Relaxed structures: NaBaNbBiO6

In NaBaNbBiO6, every Ba atom was replaced by Ca, Sr or Sn. Each began in the structure of NaBaNbBiO6, and the atoms and the lattice relaxed within its symmetry.

NaCaNbBiO6 (F-43m), unstable to distortion according to a learned potential, relaxed in PBEsol (Quantum ESPRESSO):
{"group": "F-43m", "cell": {"a": 8.259}, "sites": [["Bi", "4a", 0, 0, 0], ["Ca", "4d", 0.25, 0.25, 0.75], ["Na", "4c", 0.25, 0.25, 0.25], ["Nb", "4b", 0, 0, 0.5], ["O", "24f", 0, 0, 0.2628]]}

NaSrNbBiO6 (F-43m), unstable to distortion according to a learned potential, relaxed in r2SCAN (VASP):
{"group": "F-43m", "cell": {"a": 8.306}, "sites": [["Bi", "4a", 0, 0, 0], ["Na", "4c", 0.25, 0.25, 0.25], ["Nb", "4b", 0, 0, 0.5], ["O", "24f", 0, 0, 0.2627], ["Sr", "4d", 0.25, 0.25, 0.75]]}

NaSrNbBiO6 (F-43m), unstable to distortion according to a learned potential, relaxed in PBEsol (Quantum ESPRESSO):
{"group": "F-43m", "cell": {"a": 8.293}, "sites": [["Bi", "4a", 0, 0, 0], ["Na", "4c", 0.25, 0.25, 0.25], ["Nb", "4b", 0, 0, 0.5], ["O", "24f", 0, 0, 0.2632], ["Sr", "4d", 0.25, 0.25, 0.75]]}

NaSnNbBiO6 (F-43m), unstable to distortion according to a learned potential, relaxed in PBEsol (Quantum ESPRESSO):
{"group": "F-43m", "cell": {"a": 8.289}, "sites": [["Bi", "4a", 0, 0, 0], ["Na", "4c", 0.25, 0.25, 0.25], ["Nb", "4b", 0, 0, 0.5], ["O", "24f", 0, 0, 0.2632], ["Sn", "4d", 0.25, 0.25, 0.75]]}

NaSrNbBiO6 (F-43m), held on the lattice of NaBaNbBiO6, relaxed in r2SCAN (VASP):
{"group": "F-43m", "cell": {"a": 8.37}, "sites": [["Bi", "4a", 0, 0, 0], ["Na", "4c", 0.25, 0.25, 0.25], ["Nb", "4b", 0, 0, 0.5], ["O", "24f", 0, 0, 0.2632], ["Sr", "4d", 0.25, 0.25, 0.75]]}

NaSrNbBiO6 (F-43m), held on the lattice of NaBaNbBiO6, relaxed in PBEsol (Quantum ESPRESSO):
{"group": "F-43m", "cell": {"a": 8.353}, "sites": [["Bi", "4a", 0, 0, 0], ["Na", "4c", 0.25, 0.25, 0.25], ["Nb", "4b", 0, 0, 0.5], ["O", "24f", 0, 0, 0.2636], ["Sr", "4d", 0.25, 0.25, 0.75]]}
